Computed properties of CuZnOS (P3m1)

The starting structure is that of ZnS (P6_3mc), with 1/2 of the S replaced by O and 1/2 of the Zn replaced by Cu in one ordered arrangement.

Quantum ESPRESSO relaxed the cell in PBEsol, with GBRV 1.5 ultrasoft PBEsol pseudopotentials, cutoffs of 45 Ry for the orbitals and 360 Ry for the density, and Gaussian smearing of 0.1 eV. A copy was also relaxed with the machine-learned potential MACE-MPA-0.

Computing times, on virtual CPUs of a shared AMD EPYC server
Method | k-points | One run
PBEsol (Quantum ESPRESSO) | 13×13×6 | 92 s on 4 CPUs
r2SCAN (VASP) | 13×13×6 | not given
MACE-MPA-0 | n/a | under 1 s on 1 CPU
PBEsol+DMFT (w2dynamics) | 12×12×6 | not given
One run is the wall time to compute the 4-atom cell from scratch, at fixed geometry with those k-points, plus any analysis of its bands, orbitals and charges, which differs between methods. DMFT's k-points and times are for primitive cells, which can have fewer atoms, and one run covers its bands and all the iterations of its loop.

The formation energy's elemental references include the S8 molecule. The Fermi velocity is from interpolated bands, which at times puts it 10 to 20% too low. The density of states is a broadened average over interpolated bands, and can be 20% or more from the value at the Fermi level itself.

The crystal is trigonal (P3m1). Its primitive cell in extended XYZ format, in Å:
4
Lattice="3.3173 0 0 -1.6587 2.8729 0 0 0 5.943" pbc="T T T"
O 1.659 0.958 5.197
S 0 1.915 2.165
Cu 1.659 0.958 3.221
Zn 0 1.915 5.76

At 0 K, PBEsol in the program GPAW finds no imaginary vibration at the zone centre.

Property | PBEsol | MACE-MPA-0
Formation energy (eV/atom) | −0.727 | −0.766
Volume per atom (Å³) | 14.16 | 15.18
Bulk modulus (GPa) | n/a | 72
Density of states at E_F (states/eV per atom) | 0.43 | n/a
Highest phonon at Γ (cm⁻¹) | n/a | 371
Mean Fermi velocity (10⁵ m/s) | 3.6 | n/a

It has no band gap in PBEsol, and the states at the Fermi level are mainly S p and Cu d. The hybrid HSE06 in the program VASP has no result, as it failed a test of convergence. Dynamical mean-field theory (PBEsol+DMFT in w2dynamics; U = 9.4 eV and J = 0.98 eV on Cu d; a static U of 8 eV on O p and 3 eV on S p) describes the paramagnet at 600 K. Such results depend on U and J, and some true Mott insulators stay metals. The paramagnet is a Fermi liquid. It has a mass enhancement of 1.0 and no large unscreened d moment.